Orthorhombic ZrPtCo5Ge6 from first principles

ZrPtCo5Ge6 was derived from ZrRuCo5Ge6 (Cmm2; itself made from ZrCo6Ge6 by substitution) by replacing Ru by Pt.

The geometry is from PBEsol (Quantum ESPRESSO, 45 Ry cutoff) under symmetry constraints. Single-point runs followed with SCAN (VASP). Values from the machine-learned potential PET-OMat-S follow a separate relaxation.

Computing times, on virtual CPUs of a shared server
Method | k-points | One run
PBEsol (Quantum ESPRESSO) | 7×7×4 | 5.5 min on 8 CPUs
SCAN (VASP) | 7×7×4 | not given
PET-OMat-S | n/a | under 1 s on 1 CPU
One run is the wall time to compute the 13-atom cell from scratch, at fixed geometry with those k-points, plus any analysis of its bands, orbitals and charges, which differs between methods.

A machine-learned potential finds that this structure, once disturbed, distorts and gains at least 16 meV per atom. The density of states is a broadened average over interpolated bands, and can be 20% or more from the value at the Fermi level itself. The properties listed below are for a state with no moment on Co.

data_ZrPtCo5Ge6
_symmetry_space_group_name_H-M 'Cmm2'
_symmetry_Int_Tables_number 35
_cell_length_a 5.043
_cell_length_b 8.849
_cell_length_c 7.765
_cell_angle_alpha 90
_cell_angle_beta 90
_cell_angle_gamma 90
loop_
_atom_site_label
_atom_site_fract_x
_atom_site_fract_y
_atom_site_fract_z
Co1 0.25 0.25 0.7516
Co2 0 0.5 0.2491
Co3 0.25 0.25 0.2508
Ge1 0 0.3219 0.4933
Ge2 0 0 0.3378
Ge3 0 0 0.6579
Ge4 0 0.3247 0.0076
Zr1 0 0 0.0012
Pt1 0 0.5 0.7474

Property | PBEsol | PET-OMat-S | SCAN
Formation energy (eV/atom) | −0.381 | −0.325 | n/a
Volume per atom (Å³) | 13.33 | 13.93 | n/a
Density of states within 0.4 eV of E_F (states/eV per atom) | 0.68 | n/a | 0.51

It has no band gap in PBEsol, and the states at the Fermi level are mainly Co d.

At 0 K, PET-OMat-S finds it unstable, with imaginary vibration at the zone centre (down to 106i cm⁻¹).